Crystal record: CsRbW4S12 (F-43m)

CsRbW4S12 was built from CsW2O6 (Fd-3m) by replacing 50% of the Cs by Rb in an ordered pattern, then replacing O by S.

Method
We optimised the atoms and lattice with plane-wave PBEsol in Quantum ESPRESSO, keeping the symmetry. For comparison we relaxed it with the machine-learned potential PET-OMAD-S.

Computing times, on virtual CPUs of a shared server
Method | k-points | One run
PBEsol (Quantum ESPRESSO) | 5×5×5 | 3.5 min on 8 CPUs
LAK (VASP) | 5×5×5 | not given
PET-OMAD-S | n/a | under 1 s on 1 CPU
One run is the wall time to compute the 18-atom cell from scratch, at fixed geometry with those k-points, plus any analysis of its bands, orbitals and charges, which differs between methods.

A machine-learned potential finds that this structure, once disturbed, distorts and gains at least 33 meV per atom. The density of states is a broadened average over interpolated bands, and can be 20% or more from the value at the Fermi level itself. The orbitals' densities at the program's own Fermi level add up to more than the PBEsol density of states. Two such values in three are over 10% too low, and some by half. The formation energy's elemental references include the S8 molecule. A review of the runs doubts the density of states, as the average over energy may be centred away from the program's own Fermi level. A review of the runs doubts the density of states, as the average over energy may be far from the value at the Fermi level itself, and can even change the other way.

Structure
data_CsRbW4S12
_symmetry_space_group_name_H-M 'F-43m'
_symmetry_Int_Tables_number 216
_cell_length_a 12.467
_cell_length_b 12.467
_cell_length_c 12.467
_cell_angle_alpha 90
_cell_angle_beta 90
_cell_angle_gamma 90
loop_
_atom_site_label
_atom_site_fract_x
_atom_site_fract_y
_atom_site_fract_z
S1 0.0607 0.25 0.25
S2 0 0 0.3092
Rb1 0 0 0
Cs1 0.25 0.25 0.75
W1 0.1249 0.1249 0.3751

Stability
At 0 K, PET-OMAD-S finds it unstable, with imaginary vibration at the zone centre (down to 158i cm⁻¹).

Properties
Property | Method and value
Formation energy (eV/atom) | PBEsol gives −0.446
Volume per atom (Å³) | PBEsol gives 26.91, PET-OMAD-S gives 26.68
Density of states within 0.4 eV of E_F (states/eV per atom) | PBEsol gives 0.48

It has no band gap in PBEsol, and the states at the Fermi level are mainly W d and S p. Local-orbital LDA in the program SIESTA disagrees on the formation energy, giving −0.684 eV/atom.